V3Cr5 (Im-3m)

V3Cr5 was derived from V3W5 (Im-3m) by replacing W by Cr.

VASP relaxed the cell in r2SCAN, with PBE PAW potentials (V_sv, Cr), a 500 eV cutoff, Gaussian smearing of 0.1 eV. That geometry also served for RPA@r2SCAN (VASP). A copy was also relaxed with the machine-learned potential MACE-MPA-0.

Computing times, on virtual CPUs of a shared Intel Xeon server
Method | k-points | One run
r2SCAN (VASP) | 9×9×9 | not given
r2SCAN (GPAW) | 9×9×9 | 3.8 min on 6 CPUs
mBEEF (VASP) | 9×9×9 | not given
RPA@r2SCAN (VASP) | n/a | not given
MACE-MPA-0 | n/a | under 1 s on 1 CPU
One run is the wall time to compute the 8-atom cell from scratch, at fixed geometry with those k-points, plus any analysis of its bands, orbitals and charges, which differs between methods. The RPA's time for a cell covers about twenty starts of its program, on the primitive cell and several k-meshes, which count as one run.

The properties listed below are for a state with no moment on Cr. The RPA's numerical error is about 5 meV per atom in a crystal with a clear gap and 15 in one without, or at times three times that, so it doesn't resolve smaller differences. Its formation energies count from magnetic elements whose own energies can be 0.1 to 0.2 eV per atom off. The density of states is a broadened average over interpolated bands, and can be 20% or more from the value at the Fermi level itself.

data_V3Cr5
_symmetry_space_group_name_H-M 'Im-3m'
_symmetry_Int_Tables_number 229
_cell_length_a 5.75
_cell_length_b 5.75
_cell_length_c 5.75
_cell_angle_alpha 90
_cell_angle_beta 90
_cell_angle_gamma 90
loop_
_atom_site_label
_atom_site_fract_x
_atom_site_fract_y
_atom_site_fract_z
V1 0 0 0.5
Cr1 0 0 0
Cr2 0.25 0.25 0.25

Formation energy (eV/atom): r2SCAN gives 0.094, RPA@r2SCAN gives −0.078, MACE-MPA-0 gives −0.051
Volume per atom (Å³): r2SCAN gives 11.88, MACE-MPA-0 gives 12.32
Bulk modulus (GPa): MACE-MPA-0 gives 241
Density of states within 0.4 eV of E_F (states/eV per atom): r2SCAN gives 0.76

It has no band gap in r2SCAN, and the states at the Fermi level are mainly Cr d and V d.

At 0 K, MACE-MPA-0 finds no imaginary vibration in a supercell of 64 atoms. In r2SCAN it is unstable against its elements.